Relaxed structures: In4Sb3As

In In4Sb3As, one In atom in 16 was replaced by Sn, Hg or Pb. All runs used one cell of 32 atoms, in which the atoms and the lattice relaxed.

In4Sb3As (P-43m), relaxed in r2SCAN:
{"group": "P-43m", "cell": {"a": 6.451}, "sites": [["As", "1b", 0.5, 0.5, 0.5], ["In", "4e", 0.2587, 0.2587, 0.2587], ["Sb", "3d", 0, 0, 0.5]]}

Sn substituting for In in In4Sb3As (P-43m), 1 in 16, relaxed in r2SCAN:
{"group": "R3m", "cell": {"a": 18.308, "c": 11.182}, "sites": [["As", "3a", 0, 0, 0.2503], ["As", "9b", 0.1672, 0.3343, 0.5836], ["In", "9b", 0.0812, 0.1624, 0.1707], ["In", "9b", 0.1667, 0.3334, 0.8255], ["In", "9b", 0.1712, 0.0856, 0.8379], ["In", "18c", 0.0077, 0.2545, 0.5014], ["Sb", "9b", 0.0834, 0.1668, 0.9173], ["Sb", "9b", 0.1683, 0.0842, 0.5826], ["Sb", "18c", 0.0003, 0.2507, 0.2493], ["Sn", "3a", 0, 0, 0.493]]}

Sn substituting for In in In4Sb3As (P-43m), 1 in 16, relaxed in PBE:
{"group": "R3m", "cell": {"a": 18.525, "c": 11.313}, "sites": [["As", "3a", 0, 0, 0.2505], ["As", "9b", 0.1672, 0.3345, 0.5835], ["In", "9b", 0.0813, 0.1626, 0.1708], ["In", "9b", 0.1667, 0.3334, 0.8257], ["In", "9b", 0.1709, 0.0855, 0.8378], ["In", "18c", 0.0077, 0.2545, 0.5012], ["Sb", "9b", 0.0834, 0.1668, 0.9175], ["Sb", "9b", 0.1684, 0.0842, 0.5826], ["Sb", "18c", 0.0004, 0.2508, 0.2492], ["Sn", "3a", 0, 0, 0.4933]]}

Hg substituting for In in In4Sb3As (P-43m), 1 in 16, relaxed in r2SCAN:
{"group": "R3m", "cell": {"a": 18.194, "c": 11.191}, "sites": [["As", "3a", 0, 0, 0.7478], ["As", "9b", 0.0005, 0.5003, 0.7505], ["Hg", "3a", 0, 0, 0.9842], ["In", "9b", 0.0001, 0.5, 0.991], ["In", "9b", 0.08, 0.16, 0.6683], ["In", "9b", 0.1732, 0.0866, 0.3347], ["In", "18c", 0.0048, 0.2515, 0.0045], ["Sb", "9b", 0.0834, 0.1667, 0.4159], ["Sb", "9b", 0.1635, 0.0818, 0.0839], ["Sb", "18c", 0.0001, 0.2495, 0.7514]]}

Hg substituting for In in In4Sb3As (P-43m), 1 in 16, relaxed in PBE:
{"group": "R3m", "cell": {"a": 18.414, "c": 11.331}, "sites": [["As", "3a", 0, 0, 0.2482], ["As", "9b", 0.0006, 0.5003, 0.2507], ["Hg", "3a", 0, 0, 0.4842], ["In", "9b", 0.0002, 0.5001, 0.4912], ["In", "9b", 0.08, 0.1601, 0.1679], ["In", "9b", 0.1733, 0.0866, 0.8346], ["In", "18c", 0.0047, 0.2515, 0.5043], ["Sb", "9b", 0.0833, 0.1666, 0.9158], ["Sb", "9b", 0.1635, 0.0818, 0.584], ["Sb", "18c", 0.0001, 0.2494, 0.2515]]}

Pb substituting for In in In4Sb3As (P-43m), 1 in 16, spin-polarized, relaxed in r2SCAN:
{"group": "R3m", "cell": {"a": 18.332, "c": 11.203}, "sites": [["As", "3a", 0, 0, 0.2389], ["As", "9b", 0, 0.5, 0.2511], ["In", "9b", 0.0813, 0.1625, 0.1677], ["In", "9b", 0.1668, 0.3335, 0.8256], ["In", "9b", 0.1727, 0.0863, 0.8393], ["In", "18c", 0.0069, 0.2549, 0.5024], ["Pb", "3a", 0, 0, 0.4918], ["Sb", "9b", 0.0835, 0.167, 0.9154], ["Sb", "9b", 0.173, 0.0865, 0.5863], ["Sb", "18c", 0.0837, 0.4168, 0.9165]]}

Pb substituting for In in In4Sb3As (P-43m), 1 in 16, spin-polarized, relaxed in PBE:
{"group": "R3m", "cell": {"a": 18.553, "c": 11.332}, "sites": [["As", "3a", 0, 0, 0.2402], ["As", "9b", 0.1667, 0.3334, 0.5845], ["In", "9b", 0.0812, 0.1625, 0.1678], ["In", "9b", 0.1667, 0.3335, 0.826], ["In", "9b", 0.1726, 0.0863, 0.8391], ["In", "18c", 0.0069, 0.2549, 0.5022], ["Pb", "3a", 0, 0, 0.4929], ["Sb", "9b", 0.0834, 0.1669, 0.9154], ["Sb", "9b", 0.1732, 0.0866, 0.5861], ["Sb", "18c", 0.0836, 0.4168, 0.9162]]}
